Crystal record: Ru2Co5Ni (P4/mmm)

Ru2Co5Ni was built from Fe2Co5Ni (P4/mmm; itself made from FeCo3 by substitution) by replacing Fe by Ru.

We optimised the atoms and lattice with plane-wave PBEsol in VASP, keeping the symmetry. We then ran r2SCAN (VASP) and all-electron LDA (FLEUR) on the result. For comparison we relaxed it with the machine-learned potential PET-OMat-S.

Computing times, on virtual CPUs of a shared server
Method | k-points | One run
PBEsol (VASP) | 14×14×3 | not given
LDA (FLEUR) | 14×14×3 | 21 min on 4 CPUs
r2SCAN (VASP) | 14×14×3 | not given
PET-OMat-S | n/a | under 1 s on 1 CPU
One run is the wall time to compute the 8-atom cell from scratch, at fixed geometry with those k-points, plus any analysis of its bands, orbitals and charges, which differs between methods.

The density of states is a broadened average over interpolated bands, and can be 20% or more from the value at the Fermi level itself. The spins were started parallel, and another order may lie lower.

The crystal is tetragonal, P4/mmm (No. 123), with a = 2.534 Å, c = 13.791 Å. Its sites are Ru 2g (0, 0, 0.2499); Co 2h (1/2, 1/2, 0.1185), 1a (0, 0, 0), 2h (1/2, 1/2, 0.3787); Ni 1b (0, 0, 1/2).

Formation energy (eV/atom): PBEsol gives 0.120, PET-OMat-S gives 0.129
Spin moment per atom (μB): PBEsol gives 0.78, r2SCAN gives 1.28, LDA gives 0.65
Volume per atom (Å³): PBEsol gives 11.07, PET-OMat-S gives 11.59
Bulk modulus (GPa): PET-OMat-S gives 177
Density of states at E_F (states/eV per atom): PBEsol gives 1.33, r2SCAN gives 1.07, LDA gives 1.39

It has no band gap in PBEsol, and the states at the Fermi level are mainly Co d.

At 0 K, PET-OMat-S finds no imaginary vibration at the zone centre. In PBEsol it is unstable against its elements.